Computed properties of Ca4PdS6 (R-3c)

Ca4PdS6 was derived from Ca4PdO6 (R-3c) by replacing O by S.

Method
VASP relaxed the cell in PBEsol, with PBE PAW potentials (S, Ca_sv, Pd), a 520 eV cutoff, Gaussian smearing of 0.02 eV. That geometry also served for the hybrid HSE06@PBE (GPAW) and mBJ (VASP). A copy was also relaxed with the machine-learned potential SevenNet-l3i5+D3(BJ).

Computing times, on virtual CPUs of a shared Intel Xeon server
Method | k-points | One run
PBEsol (VASP) | 3×3×3 | not given
mBJ (VASP) | 3×3×3 | not given
HSE06@PBE (GPAW) | 2×2×2 | 7.5 min on 8 CPUs
SevenNet-l3i5+D3(BJ) | n/a | under 1 s on 1 CPU
One run is the wall time to compute the 22-atom cell from scratch, at fixed geometry with those k-points, plus any analysis of its bands, orbitals and charges, which differs between methods.

The formation energy's elemental references include the S8 molecule.

Structure
The crystal is trigonal, R-3c (No. 167, hexagonal axes), with a = 10.879 Å, c = 13.385 Å. Its sites are S 36f (0.2027, 0.1481, 0.1045); Ca 6a (0, 0, 1/4), 18e (0, 0.5878, 1/4); Pd 6b (0, 0, 0).

Stability
At 0 K, PBEsol finds no imaginary vibration at the zone centre.

Properties
Property | Method and value
Band gap (eV) | PBEsol gives 0.69, HSE06@PBE gives 1.31, mBJ gives 1.07
Formation energy (eV/atom) | PBEsol gives −1.579, SevenNet-l3i5+D3(BJ) gives −1.650
Volume per atom (Å³) | PBEsol gives 20.79, SevenNet-l3i5+D3(BJ) gives 20.62
Bulk modulus (GPa) | PBEsol gives 50, SevenNet-l3i5+D3(BJ) gives 58
Harmonic-mean electron mass (m_e) | PBEsol gives 0.345, mBJ gives 0.372
Shear modulus (GPa) | PBEsol gives 23, SevenNet-l3i5+D3(BJ) gives 24
Debye temperature from elasticity (K) | PBEsol gives 315, SevenNet-l3i5+D3(BJ) gives 328
Highest TO phonon at Γ (cm⁻¹) | PBEsol gives 293, SevenNet-l3i5+D3(BJ) gives 292

In PBEsol the valence edge is mainly S p; the conduction edge is mainly Pd d and S p.